Relaxed structures: Co3Ga

The outermost plane of Ga on both faces of a (100) film of Co3Ga was replaced by Al, In or Sn. The film has 16 atoms in its cell. They relaxed, at the in-plane lattice that an earlier step gave it.

A (100) film of Co3Ga, about 7 Å thick, spin-polarized, relaxed in PBEsol:
16
Lattice="6.7723 0 0 0 3.6022 0 0 0 18.4029" pbc="T T F"
Ga 0 1.801 6.389
Co 1.779 0 6.586
Co 4.993 0 6.586
Co 3.386 1.801 6.584
Co 0 0 8.199
Co 1.709 1.801 8.249
Co 5.063 1.801 8.249
Ga 3.386 0 8.419
Ga 0 1.801 9.983
Co 1.677 0 10.154
Co 5.095 0 10.154
Co 3.386 1.801 10.204
Co 0 0 11.819
Co 1.607 1.801 11.817
Co 5.165 1.801 11.817
Ga 3.386 0 12.014

A (100) film of Co3Ga, about 7 Å thick, spin-polarized, relaxed in r2SCAN (doubtful):
16
Lattice="6.7723 0 0 0 3.6022 0 0 0 18.4029" pbc="T T F"
Ga 0 1.801 6.281
Co 1.658 0 6.455
Co 5.115 0 6.455
Co 3.386 1.801 6.475
Co 0 0 8.319
Ga 3.386 0 8.253
Co 1.659 1.801 8.255
Co 5.113 1.801 8.255
Co 1.727 0 10.148
Co 5.045 0 10.148
Co 3.386 1.801 10.084
Ga 0 1.801 10.15
Co 0 0 11.928
Co 1.729 1.801 11.948
Co 5.044 1.801 11.948
Ga 3.386 0 12.122

A (100) film of Co3Ga, about 7 Å thick, with Al for the outermost Ga, spin-polarized, relaxed in PBEsol:
16
Lattice="6.7723 0 0 0 3.6022 0 0 0 18.6258" pbc="T T F"
Al 0 1.801 6.518
Co 1.805 0 6.702
Co 4.967 0 6.702
Co 3.386 1.801 6.686
Co 0 0 8.288
Co 1.716 1.801 8.355
Co 5.057 1.801 8.355
Ga 3.386 0 8.557
Ga 0 1.801 10.069
Co 1.67 0 10.271
Co 5.102 0 10.271
Co 3.386 1.801 10.338
Co 0 0 11.94
Co 1.581 1.801 11.924
Co 5.191 1.801 11.924
Al 3.386 0 12.107

A (100) film of Co3Ga, about 7 Å thick, with Al for the outermost Ga, spin-polarized, relaxed in r2SCAN (doubtful):
16
Lattice="6.7723 0 0 0 3.6022 0 0 0 18.6258" pbc="T T F"
Al 0 1.801 6.443
Co 1.686 0 6.571
Co 5.086 0 6.571
Co 3.386 1.801 6.577
Co 0 0 8.395
Ga 3.386 0 8.39
Co 1.675 1.801 8.365
Co 5.097 1.801 8.365
Ga 0 1.801 10.236
Co 3.386 1.801 10.231
Co 1.711 0 10.261
Co 5.061 0 10.261
Co 0 0 12.048
Co 1.7 1.801 12.055
Co 5.073 1.801 12.055
Al 3.386 0 12.183

A (100) film of Co3Ga, about 7 Å thick, with In for the outermost Ga, spin-polarized, relaxed in PBEsol:
16
Lattice="6.7723 0 0 0 3.6022 0 0 0 18.6258" pbc="T T F"
In 0 1.801 6.119
Co 1.884 0 6.691
Co 4.888 0 6.691
Co 3.386 1.801 6.698
Co 0 0 8.242
Co 1.714 1.801 8.347
Co 5.058 1.801 8.347
Ga 3.386 0 8.593
Ga 0 1.801 10.033
Co 1.672 0 10.279
Co 5.1 0 10.279
Co 3.386 1.801 10.383
Co 0 0 11.927
Co 1.502 1.801 11.934
Co 5.27 1.801 11.934
In 3.386 0 12.507

A (100) film of Co3Ga, about 7 Å thick, with In for the outermost Ga, spin-polarized, relaxed in r2SCAN:
16
Lattice="6.7723 0 0 0 3.6022 0 0 0 18.6258" pbc="T T F"
In 0 1.801 5.994
Co 1.795 0 6.583
Co 4.977 0 6.583
Co 3.386 1.801 6.598
Co 1.668 1.801 8.337
Co 5.105 1.801 8.337
Co 0 0 8.37
Ga 3.386 0 8.454
Ga 0 1.801 10.171
Co 1.718 0 10.289
Co 5.054 0 10.289
Co 3.386 1.801 10.256
Co 0 0 12.028
Co 1.591 1.801 12.043
Co 5.181 1.801 12.043
In 3.386 0 12.632

A (100) film of Co3Ga, about 7 Å thick, with Sn for the outermost Ga, spin-polarized, relaxed in PBEsol:
16
Lattice="6.7723 0 0 0 3.6022 0 0 0 18.6258" pbc="T T F"
Sn 0 1.801 6.203
Co 1.871 0 6.668
Co 4.901 0 6.668
Co 3.386 1.801 6.705
Co 0 0 8.288
Co 1.719 1.801 8.363
Co 5.053 1.801 8.363
Ga 3.386 0 8.565
Ga 0 1.801 10.061
Co 1.667 0 10.262
Co 5.105 0 10.262
Co 3.386 1.801 10.338
Co 0 0 11.921
Co 1.515 1.801 11.958
Co 5.257 1.801 11.958
Sn 3.386 0 12.423

A (100) film of Co3Ga, about 7 Å thick, with Sn for the outermost Ga, spin-polarized, relaxed in r2SCAN (doubtful):
16
Lattice="6.7723 0 0 0 3.6022 0 0 0 18.6258" pbc="T T F"
Sn 0 1.801 6.045
Co 1.795 0 6.576
Co 4.977 0 6.576
Co 3.386 1.801 6.619
Co 1.681 1.801 8.34
Co 5.091 1.801 8.34
Co 0 0 8.36
Ga 3.386 0 8.464
Ga 0 1.801 10.162
Co 1.705 0 10.285
Co 5.067 0 10.285
Co 3.386 1.801 10.265
Co 0 0 12.007
Co 1.591 1.801 12.05
Co 5.181 1.801 12.05
Sn 3.386 0 12.58
